Relaxed structures: V5O9

Biaxial strain was applied to V5O9 in the (001) plane. Positive strain is tensile. The atoms and the rest of the lattice relaxed, so that the only stress is the imposed one.

V5O9 (P-1), spin-polarized, relaxed in PBEsol:
{"group": "P-1", "cell": {"a": 5.44, "b": 6.977, "c": 8.299, "alpha": 69.15, "beta": 75.26, "gamma": 70.7}, "sites": [["O", "2i", 0.0268, 0.1865, 0.7597], ["O", "2i", 0.0636, 0.2043, 0.4191], ["O", "2i", 0.0876, 0.1932, 0.0783], ["O", "2i", 0.2591, 0.4657, 0.1385], ["O", "2i", 0.2845, 0.49, 0.8009], ["O", "2i", 0.3094, 0.4706, 0.4592], ["O", "2i", 0.3749, 0.8493, 0.9776], ["O", "2i", 0.4089, 0.851, 0.3222], ["O", "2i", 0.4139, 0.8667, 0.6341], ["V", "1a", 0, 0, 0], ["V", "1c", 0, 0.5, 0], ["V", "2i", 0.281, 0.1748, 0.5747], ["V", "2i", 0.2848, 0.6717, 0.5798], ["V", "2i", 0.3409, 0.1658, 0.2052], ["V", "2i", 0.3441, 0.6616, 0.2056]]}

V5O9 (P-1), +0.8% biaxial strain in the (001) plane, spin-polarized, relaxed in PBEsol:
{"group": "P-1", "cell": {"a": 5.482, "b": 7.032, "c": 8.259, "alpha": 68.95, "beta": 75.12, "gamma": 70.68}, "sites": [["O", "2i", 0.0259, 0.1875, 0.759], ["O", "2i", 0.0617, 0.2055, 0.4206], ["O", "2i", 0.089, 0.1935, 0.0776], ["O", "2i", 0.2578, 0.465, 0.1393], ["O", "2i", 0.287, 0.4912, 0.8008], ["O", "2i", 0.3113, 0.4694, 0.4602], ["O", "2i", 0.3737, 0.8489, 0.977], ["O", "2i", 0.4093, 0.8516, 0.3212], ["O", "2i", 0.4146, 0.867, 0.6338], ["V", "1a", 0, 0, 0], ["V", "1c", 0, 0.5, 0], ["V", "2i", 0.2823, 0.1744, 0.5742], ["V", "2i", 0.2849, 0.6727, 0.579], ["V", "2i", 0.3407, 0.1662, 0.2046], ["V", "2i", 0.3423, 0.6606, 0.206]]}

V5O9 (P-1), +1.6% biaxial strain in the (001) plane, spin-polarized, relaxed in PBEsol:
{"group": "P-1", "cell": {"a": 5.525, "b": 7.088, "c": 8.22, "alpha": 68.73, "beta": 74.99, "gamma": 70.68}, "sites": [["O", "2i", 0.0249, 0.1885, 0.7585], ["O", "2i", 0.0601, 0.2065, 0.4217], ["O", "2i", 0.0905, 0.1938, 0.0769], ["O", "2i", 0.2566, 0.4644, 0.1399], ["O", "2i", 0.2894, 0.4924, 0.8006], ["O", "2i", 0.3129, 0.4683, 0.4611], ["O", "2i", 0.3724, 0.8486, 0.9766], ["O", "2i", 0.4096, 0.852, 0.3205], ["O", "2i", 0.4152, 0.8673, 0.6335], ["V", "1a", 0, 0, 0], ["V", "1c", 0, 0.5, 0], ["V", "2i", 0.2834, 0.1742, 0.5737], ["V", "2i", 0.2846, 0.6739, 0.5779], ["V", "2i", 0.3404, 0.1665, 0.2043], ["V", "2i", 0.3409, 0.6594, 0.2062]]}

V5O9 (P-1), +2.4% biaxial strain in the (001) plane, spin-polarized, relaxed in PBEsol:
{"group": "P-1", "cell": {"a": 5.569, "b": 7.143, "c": 8.184, "alpha": 68.49, "beta": 74.86, "gamma": 70.67}, "sites": [["O", "2i", 0.024, 0.1896, 0.758], ["O", "2i", 0.0586, 0.2075, 0.4224], ["O", "2i", 0.0919, 0.194, 0.0763], ["O", "2i", 0.2555, 0.4639, 0.1403], ["O", "2i", 0.2918, 0.4935, 0.8004], ["O", "2i", 0.3142, 0.4674, 0.4619], ["O", "2i", 0.3712, 0.8483, 0.9762], ["O", "2i", 0.4098, 0.8523, 0.3201], ["O", "2i", 0.4159, 0.8675, 0.6331], ["V", "1a", 0, 0, 0], ["V", "1c", 0, 0.5, 0], ["V", "2i", 0.2842, 0.6751, 0.5767], ["V", "2i", 0.2843, 0.1741, 0.5732], ["V", "2i", 0.3394, 0.658, 0.2063], ["V", "2i", 0.3403, 0.1668, 0.204]]}

V5O9 (P-1), +2.4% biaxial strain in the (001) plane, other dimensions held, spin-polarized, relaxed in PBEsol:
{"group": "P-1", "cell": {"a": 5.57, "b": 7.144, "c": 8.329, "alpha": 68.7, "beta": 74.96, "gamma": 70.7}, "sites": [["O", "2i", 0.0251, 0.1865, 0.7586], ["O", "2i", 0.0572, 0.2096, 0.4238], ["O", "2i", 0.0945, 0.194, 0.0757], ["O", "2i", 0.2546, 0.4641, 0.1408], ["O", "2i", 0.2905, 0.4951, 0.7995], ["O", "2i", 0.3159, 0.4681, 0.461], ["O", "2i", 0.3716, 0.8457, 0.9773], ["O", "2i", 0.4116, 0.8528, 0.3209], ["O", "2i", 0.4178, 0.8676, 0.632], ["V", "1a", 0, 0, 0], ["V", "1c", 0, 0.5, 0], ["V", "2i", 0.2824, 0.1734, 0.5739], ["V", "2i", 0.2854, 0.6731, 0.5785], ["V", "2i", 0.3397, 0.6587, 0.2067], ["V", "2i", 0.3425, 0.1676, 0.2021]]}
